Relaxed structures: ScRuNiZn

In ScRuNiZn, one Sc atom in 8 was replaced by Nb, La or Hf. All runs used one cell of 32 atoms, in which the atoms and the lattice relaxed.

ScRuNiZn (F-43m), relaxed in PBEsol:
{"group": "F-43m", "cell": {"a": 6.052}, "sites": [["Ni", "4d", 0.25, 0.25, 0.75], ["Ru", "4c", 0.25, 0.25, 0.25], ["Sc", "4a", 0, 0, 0], ["Zn", "4b", 0, 0, 0.5]]}

ScRuNiZn (F-43m), relaxed in HSE06:
{"group": "F-43m", "cell": {"a": 6.105}, "sites": [["Ni", "4d", 0.25, 0.25, 0.75], ["Ru", "4c", 0.25, 0.25, 0.25], ["Sc", "4a", 0, 0, 0], ["Zn", "4b", 0, 0, 0.5]]}

ScRuNiZn (F-43m), relaxed in HSE12s:
{"group": "F-43m", "cell": {"a": 6.1}, "sites": [["Ni", "4d", 0.25, 0.25, 0.75], ["Ru", "4c", 0.25, 0.25, 0.25], ["Sc", "4a", 0, 0, 0], ["Zn", "4b", 0, 0, 0.5]]}

Nb substituting for Sc in ScRuNiZn (F-43m), 1 in 8, relaxed in r2SCAN:
{"group": "F-43m", "cell": {"a": 12.167}, "sites": [["Nb", "4a", 0, 0, 0], ["Ni", "16e", 0.1233, 0.1233, 0.1233], ["Ni", "16e", 0.1252, 0.1252, 0.6252], ["Ru", "16e", 0.1224, 0.1224, 0.8776], ["Ru", "16e", 0.1254, 0.1254, 0.3746], ["Sc", "4b", 0, 0, 0.5], ["Sc", "24g", 0.0004, 0.25, 0.25], ["Zn", "4c", 0.25, 0.25, 0.25], ["Zn", "4d", 0.25, 0.25, 0.75], ["Zn", "24f", 0, 0, 0.2514]]}

Nb substituting for Sc in ScRuNiZn (F-43m), 1 in 8, relaxed in PBEsol:
{"group": "F-43m", "cell": {"a": 12.097}, "sites": [["Nb", "4a", 0, 0, 0], ["Ni", "16e", 0.1234, 0.1234, 0.1234], ["Ni", "16e", 0.1252, 0.1252, 0.6252], ["Ru", "16e", 0.1226, 0.1226, 0.8774], ["Ru", "16e", 0.1254, 0.1254, 0.3746], ["Sc", "4b", 0, 0, 0.5], ["Sc", "24g", 0.0004, 0.25, 0.25], ["Zn", "4c", 0.25, 0.25, 0.25], ["Zn", "4d", 0.25, 0.25, 0.75], ["Zn", "24f", 0, 0, 0.2513]]}

Nb substituting for Sc in ScRuNiZn (F-43m), 1 in 8, relaxed in HSE06:
{"group": "F-43m", "cell": {"a": 12.191}, "sites": [["Nb", "4a", 0, 0, 0], ["Ni", "16e", 0.1234, 0.1234, 0.1234], ["Ni", "16e", 0.1251, 0.1251, 0.6251], ["Ru", "16e", 0.1218, 0.1218, 0.8782], ["Ru", "16e", 0.1256, 0.1256, 0.3744], ["Sc", "4b", 0, 0, 0.5], ["Sc", "24g", 0.0006, 0.25, 0.25], ["Zn", "4c", 0.25, 0.25, 0.25], ["Zn", "4d", 0.25, 0.25, 0.75], ["Zn", "24f", 0, 0, 0.2513]]}

Nb substituting for Sc in ScRuNiZn (F-43m), 1 in 8, relaxed in HSE12s:
{"group": "F-43m", "cell": {"a": 12.181}, "sites": [["Nb", "4a", 0, 0, 0], ["Ni", "16e", 0.1235, 0.1235, 0.1235], ["Ni", "16e", 0.125, 0.125, 0.625], ["Ru", "16e", 0.1216, 0.1216, 0.8784], ["Ru", "16e", 0.1256, 0.1256, 0.3744], ["Sc", "4b", 0, 0, 0.5], ["Sc", "24g", 0.0005, 0.25, 0.25], ["Zn", "4c", 0.25, 0.25, 0.25], ["Zn", "4d", 0.25, 0.25, 0.75], ["Zn", "24f", 0, 0, 0.2512]]}

La substituting for Sc in ScRuNiZn (F-43m), 1 in 8, relaxed in r2SCAN:
{"group": "F-43m", "cell": {"a": 12.26}, "sites": [["La", "4a", 0, 0, 0], ["Ni", "16e", 0.125, 0.125, 0.625], ["Ni", "16e", 0.1278, 0.1278, 0.1278], ["Ru", "16e", 0.1254, 0.1254, 0.8746], ["Ru", "16e", 0.1264, 0.1264, 0.3736], ["Sc", "4b", 0, 0, 0.5], ["Sc", "24g", 0.0014, 0.25, 0.75], ["Zn", "4c", 0.25, 0.25, 0.25], ["Zn", "4d", 0.25, 0.25, 0.75], ["Zn", "24f", 0, 0, 0.257]]}

La substituting for Sc in ScRuNiZn (F-43m), 1 in 8, relaxed in PBEsol:
{"group": "F-43m", "cell": {"a": 12.181}, "sites": [["La", "4a", 0, 0, 0], ["Ni", "16e", 0.1252, 0.1252, 0.6252], ["Ni", "16e", 0.1274, 0.1274, 0.1274], ["Ru", "16e", 0.1252, 0.1252, 0.8748], ["Ru", "16e", 0.1265, 0.1265, 0.3735], ["Sc", "4b", 0, 0, 0.5], ["Sc", "24g", 0.0014, 0.25, 0.75], ["Zn", "4c", 0.25, 0.25, 0.25], ["Zn", "4d", 0.25, 0.25, 0.75], ["Zn", "24f", 0, 0, 0.2566]]}

La substituting for Sc in ScRuNiZn (F-43m), 1 in 8, relaxed in HSE06:
{"group": "F-43m", "cell": {"a": 12.292}, "sites": [["La", "4a", 0, 0, 0], ["Ni", "16e", 0.1247, 0.1247, 0.6247], ["Ni", "16e", 0.1281, 0.1281, 0.1281], ["Ru", "16e", 0.1256, 0.1256, 0.8744], ["Ru", "16e", 0.1264, 0.1264, 0.3736], ["Sc", "4b", 0, 0, 0.5], ["Sc", "24g", 0.0014, 0.25, 0.75], ["Zn", "4c", 0.25, 0.25, 0.25], ["Zn", "4d", 0.25, 0.25, 0.75], ["Zn", "24f", 0, 0, 0.2566]]}

La substituting for Sc in ScRuNiZn (F-43m), 1 in 8, relaxed in HSE12s:
{"group": "F-43m", "cell": {"a": 12.291}, "sites": [["La", "4a", 0, 0, 0], ["Ni", "16e", 0.1248, 0.1248, 0.6248], ["Ni", "16e", 0.1286, 0.1286, 0.1286], ["Ru", "16e", 0.1262, 0.1262, 0.3738], ["Ru", "16e", 0.1265, 0.1265, 0.8735], ["Sc", "4b", 0, 0, 0.5], ["Sc", "24g", 0.0011, 0.25, 0.75], ["Zn", "4c", 0.25, 0.25, 0.25], ["Zn", "4d", 0.25, 0.25, 0.75], ["Zn", "24f", 0, 0, 0.2564]]}

Hf substituting for Sc in ScRuNiZn (F-43m), 1 in 8, relaxed in r2SCAN:
{"group": "F-43m", "cell": {"a": 12.188}, "sites": [["Hf", "4a", 0, 0, 0], ["Ni", "16e", 0.1248, 0.1248, 0.1248], ["Ni", "16e", 0.1252, 0.1252, 0.6252], ["Ru", "16e", 0.1251, 0.1251, 0.3749], ["Ru", "16e", 0.1251, 0.1251, 0.8749], ["Sc", "4b", 0, 0, 0.5], ["Sc", "24g", 0.0006, 0.25, 0.25], ["Zn", "4c", 0.25, 0.25, 0.25], ["Zn", "4d", 0.25, 0.25, 0.75], ["Zn", "24f", 0, 0, 0.2507]]}

Hf substituting for Sc in ScRuNiZn (F-43m), 1 in 8, relaxed in PBEsol:
{"group": "F-43m", "cell": {"a": 12.117}, "sites": [["Hf", "4a", 0, 0, 0], ["Ni", "16e", 0.1249, 0.1249, 0.1249], ["Ni", "16e", 0.1252, 0.1252, 0.6252], ["Ru", "16e", 0.1251, 0.1251, 0.3749], ["Ru", "16e", 0.1252, 0.1252, 0.8748], ["Sc", "4b", 0, 0, 0.5], ["Sc", "24g", 0.0006, 0.25, 0.25], ["Zn", "4c", 0.25, 0.25, 0.25], ["Zn", "4d", 0.25, 0.25, 0.75], ["Zn", "24f", 0, 0, 0.2506]]}

Hf substituting for Sc in ScRuNiZn (F-43m), 1 in 8, relaxed in HSE06:
{"group": "F-43m", "cell": {"a": 12.218}, "sites": [["Hf", "4a", 0, 0, 0], ["Ni", "16e", 0.1249, 0.1249, 0.1249], ["Ni", "16e", 0.1251, 0.1251, 0.6251], ["Ru", "16e", 0.1248, 0.1248, 0.8752], ["Ru", "16e", 0.1252, 0.1252, 0.3748], ["Sc", "4b", 0, 0, 0.5], ["Sc", "24g", 0.0005, 0.25, 0.25], ["Zn", "4c", 0.25, 0.25, 0.25], ["Zn", "4d", 0.25, 0.25, 0.75], ["Zn", "24f", 0, 0, 0.2508]]}

Hf substituting for Sc in ScRuNiZn (F-43m), 1 in 8, relaxed in HSE12s:
{"group": "F-43m", "cell": {"a": 12.209}, "sites": [["Hf", "4a", 0, 0, 0], ["Ni", "16e", 0.1249, 0.1249, 0.1249], ["Ni", "16e", 0.1251, 0.1251, 0.6251], ["Ru", "16e", 0.1247, 0.1247, 0.8753], ["Ru", "16e", 0.1252, 0.1252, 0.3748], ["Sc", "4b", 0, 0, 0.5], ["Sc", "24g", 0.0005, 0.25, 0.25], ["Zn", "4c", 0.25, 0.25, 0.25], ["Zn", "4d", 0.25, 0.25, 0.75], ["Zn", "24f", 0, 0, 0.2509]]}
